Relaxed structures: Mn4FePtNi4

The outermost plane of Mn on both faces of a (110) film of Mn4FePtNi4 was replaced by Cr, Co or Pd. The film has 20 atoms in its cell. They relaxed, at the in-plane lattice that an earlier step gave it.

A (110) film of Mn4FePtNi4, about 9 Å thick (on the ordered crystal's own axes), spin-polarized, relaxed in PBEsol:
20
Lattice="2.7685 0 0 0 9.3783 0 0 0 21.6116" pbc="T T F"
Mn 0 1.24 6.603
Ni 1.384 5.403 6.861
Mn 0 7.372 7.265
Ni 1.384 2.932 7.7
Pt 1.384 9.323 8.389
Fe 0 4.724 8.597
Ni 1.384 6.645 9.23
Mn 0 1.945 9.447
Ni 1.384 3.793 10.389
Mn 0 8.346 10.441
Ni 1.384 0.896 11.223
Mn 0 5.721 11.171
Mn 0 2.744 12.165
Ni 1.384 7.422 12.381
Fe 0 9.343 13.014
Pt 1.384 4.745 13.223
Ni 1.384 1.757 13.911
Mn 0 6.696 14.347
Ni 1.384 8.665 14.75
Mn 0 3.449 15.009

A (110) film of Mn4FePtNi4, about 9 Å thick (on the ordered crystal's own axes), spin-polarized, relaxed in r2SCAN:
20
Lattice="2.7685 0 0 0 9.3783 0 0 0 21.6116" pbc="T T F"
Mn 0 1.119 6.428
Ni 1.384 5.3 6.683
Mn 0 7.295 7.155
Ni 1.384 2.775 7.639
Pt 1.384 9.253 8.302
Fe 0 4.602 8.407
Ni 1.384 6.486 9.162
Mn 0 1.855 9.452
Ni 1.384 3.831 10.287
Mn 0 8.315 10.397
Mn 0 5.753 11.215
Ni 1.384 0.858 11.324
Mn 0 2.834 12.159
Ni 1.384 7.581 12.449
Fe 0 0.087 13.204
Pt 1.384 4.814 13.31
Ni 1.384 1.914 13.972
Mn 0 6.773 14.457
Ni 1.384 8.767 14.928
Mn 0 3.57 15.184

A (110) film of Mn4FePtNi4, about 9 Å thick (on the ordered crystal's own axes), with Cr for the outermost Mn, spin-polarized, relaxed in PBEsol:
20
Lattice="2.7685 0 0 0 9.3783 0 0 0 21.405" pbc="T T F"
Cr 0 1.173 6.473
Ni 1.384 5.402 6.723
Mn 0 7.376 7.159
Ni 1.384 2.889 7.616
Pt 1.384 9.318 8.311
Fe 0 4.685 8.431
Ni 1.384 6.586 9.112
Mn 0 1.942 9.379
Ni 1.384 3.874 10.262
Mn 0 8.314 10.325
Ni 1.384 0.815 11.143
Mn 0 5.753 11.08
Mn 0 2.747 12.026
Ni 1.384 7.481 12.293
Fe 0 0.005 12.974
Pt 1.384 4.75 13.094
Ni 1.384 1.8 13.789
Mn 0 6.691 14.246
Ni 1.384 8.666 14.682
Cr 0 3.516 14.932

A (110) film of Mn4FePtNi4, about 9 Å thick (on the ordered crystal's own axes), with Cr for the outermost Mn, spin-polarized, relaxed in r2SCAN:
20
Lattice="2.7685 0 0 0 9.3783 0 0 0 21.405" pbc="T T F"
Cr 0 1.049 6.285
Ni 1.384 5.289 6.578
Mn 0 7.291 7.046
Ni 1.384 2.792 7.537
Pt 1.384 9.24 8.218
Fe 0 4.593 8.312
Ni 1.384 6.479 9.057
Mn 0 1.856 9.328
Ni 1.384 3.824 10.189
Mn 0 8.314 10.299
Mn 0 5.753 11.106
Ni 1.384 0.865 11.216
Mn 0 2.833 12.077
Ni 1.384 7.589 12.348
Fe 0 0.096 13.093
Pt 1.384 4.828 13.187
Ni 1.384 1.897 13.868
Mn 0 6.776 14.359
Ni 1.384 8.778 14.827
Cr 0 3.64 15.12

A (110) film of Mn4FePtNi4, about 9 Å thick (on the ordered crystal's own axes), with Co for the outermost Mn, spin-polarized, relaxed in PBEsol:
20
Lattice="2.7685 0 0 0 9.3783 0 0 0 21.405" pbc="T T F"
Ni 1.384 5.421 6.777
Co 0 1.355 6.859
Mn 0 7.349 7.118
Ni 1.384 3.102 7.543
Pt 1.384 9.205 8.292
Fe 0 4.773 8.568
Ni 1.384 6.675 9.137
Mn 0 1.924 9.235
Ni 1.384 3.69 10.299
Mn 0 8.376 10.362
Mn 0 5.691 11.043
Ni 1.384 0.999 11.106
Mn 0 2.765 12.17
Ni 1.384 7.393 12.268
Fe 0 9.294 12.837
Pt 1.384 4.863 13.113
Ni 1.384 1.587 13.862
Mn 0 6.718 14.287
Co 0 3.334 14.546
Ni 1.384 8.646 14.628

A (110) film of Mn4FePtNi4, about 9 Å thick (on the ordered crystal's own axes), with Co for the outermost Mn, spin-polarized, relaxed in r2SCAN:
20
Lattice="2.7685 0 0 0 9.3783 0 0 0 21.405" pbc="T T F"
Ni 1.384 5.22 6.542
Co 0 1.225 6.722
Mn 0 7.17 6.966
Ni 1.384 2.916 7.502
Pt 1.384 9.031 8.155
Fe 0 4.657 8.357
Ni 1.384 6.495 9.11
Mn 0 1.771 9.259
Ni 1.384 3.712 10.156
Mn 0 8.367 10.324
Mn 0 5.701 11.081
Ni 1.384 0.977 11.249
Mn 0 2.918 12.146
Ni 1.384 7.573 12.295
Fe 0 0.033 13.048
Pt 1.384 5.036 13.25
Ni 1.384 1.774 13.903
Mn 0 6.898 14.439
Co 0 3.464 14.683
Ni 1.384 8.847 14.863

A (110) film of Mn4FePtNi4, about 9 Å thick (on the ordered crystal's own axes), with Pd for the outermost Mn, spin-polarized, relaxed in PBEsol:
20
Lattice="2.7685 0 0 0 9.3783 0 0 0 21.405" pbc="T T F"
Pd 0 1.205 6.601
Ni 1.384 5.533 6.746
Mn 0 7.499 7.102
Ni 1.384 3.116 7.548
Fe 0 4.766 8.476
Pt 1.384 9.227 8.488
Ni 1.384 6.658 9.094
Mn 0 1.963 9.227
Ni 1.384 3.724 10.283
Mn 0 8.334 10.43
Mn 0 5.733 10.975
Ni 1.384 0.965 11.122
Mn 0 2.726 12.178
Ni 1.384 7.41 12.311
Pt 1.384 4.84 12.916
Fe 0 9.301 12.929
Ni 1.384 1.573 13.857
Mn 0 6.569 14.303
Ni 1.384 8.534 14.659
Pd 0 3.484 14.804

A (110) film of Mn4FePtNi4, about 9 Å thick (on the ordered crystal's own axes), with Pd for the outermost Mn, spin-polarized, relaxed in r2SCAN:
20
Lattice="2.7685 0 0 0 9.3783 0 0 0 21.405" pbc="T T F"
Pd 0 1.11 6.449
Ni 1.384 5.393 6.578
Mn 0 7.381 6.972
Ni 1.384 2.97 7.484
Fe 0 4.674 8.33
Pt 1.384 9.125 8.365
Ni 1.384 6.526 9.033
Mn 0 1.847 9.244
Ni 1.384 3.746 10.179
Mn 0 8.327 10.398
Mn 0 5.741 11.007
Ni 1.384 0.943 11.226
Mn 0 2.842 12.161
Ni 1.384 7.542 12.372
Pt 1.384 4.943 13.04
Fe 0 0.015 13.075
Ni 1.384 1.719 13.921
Mn 0 6.686 14.433
Ni 1.384 8.675 14.827
Pd 0 3.579 14.956
